Relaxed structures: HfZr2NbS8

Sheets with different numbers of (100) layers were taken from layered HfZr2NbS8, stacked as in the bulk. Indices refer to the conventional cell of the ordered crystal (C2/m). Each sheet stands free in vacuum, and its atoms and in-plane lattice relaxed.

HfZr2NbS8 (C2/m), relaxed in rev-vdW-DF2 (VASP):
{"group": "C2/m", "cell": {"a": 13.183, "b": 3.555, "c": 12.36, "beta": 118.14}, "sites": [["Hf", "2a", 0, 0, 0], ["Nb", "2c", 0, 0, 0.5], ["S", "4i", 0.1269, 0.5, 0.9798], ["S", "4i", 0.1276, 0.5, 0.487], ["S", "4i", 0.1281, 0, 0.2318], ["S", "4i", 0.1292, 0, 0.7247], ["Zr", "4i", 0.0004, 0.5, 0.2541]]}

HfZr2NbS8 (C2/m), relaxed in LDA (SIESTA):
{"group": "C2/m", "cell": {"a": 12.823, "b": 3.501, "c": 12.17, "beta": 118.52}, "sites": [["Hf", "2a", 0, 0, 0], ["Nb", "2c", 0, 0, 0.5], ["S", "4i", 0.1306, 0.5, 0.9819], ["S", "4i", 0.1317, 0.5, 0.4888], ["S", "4i", 0.1317, 0, 0.2335], ["S", "4i", 0.1333, 0, 0.7268], ["Zr", "4i", 0.0001, 0.5, 0.7461]]}

A sheet of HfZr2NbS8 (C2/m), 1 layer, relaxed in r2SCAN+D3(BJ) (VASP):
12
Lattice="3.5791 0 0 0 12.4541 0 0 0 16.0047" pbc="T T F"
S 1.79 1.041 6.549
S 0 4.236 6.52
S 1.79 7.189 6.548
S 0 10.374 6.536
Hf 0 0 8.002
Zr 1.79 3.153 8.008
Nb 0 6.227 8.002
Zr 1.79 9.301 7.997
S 0 2.08 9.468
S 1.79 5.265 9.456
S 0 8.218 9.485
S 1.79 11.413 9.456

A sheet of HfZr2NbS8 (C2/m), 1 layer, relaxed in rev-vdW-DF2 (VASP):
12
Lattice="3.5608 0 0 0 12.3766 0 0 0 16.0047" pbc="T T F"
S 1.78 1.036 6.525
S 0 4.211 6.499
S 1.78 7.143 6.53
S 0 10.302 6.521
Hf 0 0 8.002
Zr 1.78 3.136 8.001
Nb 0 6.188 8.002
Zr 1.78 9.24 8.004
S 0 2.075 9.484
S 1.78 5.234 9.475
S 0 8.166 9.506
S 1.78 11.34 9.479

A sheet of HfZr2NbS8 (C2/m), 1 layer, relaxed in LDA (SIESTA):
12
Lattice="3.5111 0 0 0 12.203 0 0 0 16.0047" pbc="T T F"
S 1.756 1.018 6.533
S 0 4.151 6.507
S 1.756 7.05 6.534
S 0 10.161 6.531
Hf 0 0 8.002
Zr 1.756 3.09 7.998
Nb 0 6.101 8.002
Zr 1.756 9.113 8.006
S 0 2.042 9.474
S 1.756 5.153 9.47
S 0 8.052 9.498
S 1.756 11.185 9.471

A sheet of HfZr2NbS8 (C2/m), 2 layers, relaxed in r2SCAN+D3(BJ) (VASP):
24
Lattice="3.5739 0 0 0 12.4404 0 0 0 21.8169" pbc="T T F"
S 1.787 1.046 6.51
S 0 4.238 6.498
S 1.787 7.174 6.531
S 0 10.357 6.499
Zr 1.787 3.152 7.979
Nb 0 6.22 7.999
Zr 1.787 9.287 7.964
Hf 0 12.439 7.959
S 0 2.069 9.435
S 1.787 5.25 9.446
S 1.787 11.403 9.415
S 0 8.214 9.46
S 1.787 1.097 12.357
S 0 4.061 12.371
S 1.787 7.242 12.382
S 0 10.349 12.402
Nb 1.787 3.092 13.818
Zr 0 6.16 13.838
Zr 0 0.025 13.853
Hf 1.787 9.313 13.858
S 0 2.137 15.286
S 1.787 5.073 15.319
S 0 8.265 15.307
S 1.787 11.394 15.318

A sheet of HfZr2NbS8 (C2/m), 2 layers, relaxed in rev-vdW-DF2 (VASP):
24
Lattice="3.557 0 0 0 12.3672 0 0 0 21.8169" pbc="T T F"
S 1.778 1.041 6.506
S 0 4.215 6.499
S 1.778 7.127 6.533
S 0 10.287 6.502
Zr 1.778 3.135 7.992
Nb 0 6.183 8.024
Zr 1.778 9.228 7.988
Hf 0 12.364 7.978
S 0 2.062 9.474
S 1.778 5.218 9.491
S 0 8.164 9.504
S 1.778 11.332 9.46
S 1.778 1.092 12.313
S 0 4.039 12.326
S 1.778 7.194 12.343
S 0 10.291 12.357
Zr 0 0.029 13.829
Nb 1.778 3.073 13.793
Zr 0 6.121 13.824
Hf 1.778 9.26 13.839
S 0 2.129 15.284
S 1.778 5.041 15.318
S 0 8.215 15.311
S 1.778 11.336 15.315

A sheet of HfZr2NbS8 (C2/m), 2 layers, relaxed in LDA (SIESTA):
24
Lattice="3.5062 0 0 0 12.1845 0 0 0 21.8169" pbc="T T F"
S 1.753 1.023 6.613
S 0 4.155 6.605
S 1.753 7.027 6.64
S 0 10.137 6.614
Zr 1.753 3.089 8.085
Nb 0 6.094 8.126
Zr 1.753 9.093 8.094
Hf 0 12.182 8.077
S 0 2.031 9.567
S 1.753 5.136 9.591
S 0 8.045 9.604
S 1.753 11.171 9.556
S 1.753 1.074 12.212
S 0 3.983 12.226
S 1.753 7.088 12.25
S 0 10.133 12.261
Zr 0 0.026 13.723
Nb 1.753 3.025 13.691
Zr 0 6.03 13.732
Hf 1.753 9.122 13.74
S 0 2.093 15.177
S 1.753 4.965 15.212
S 0 8.096 15.204
S 1.753 11.167 15.203
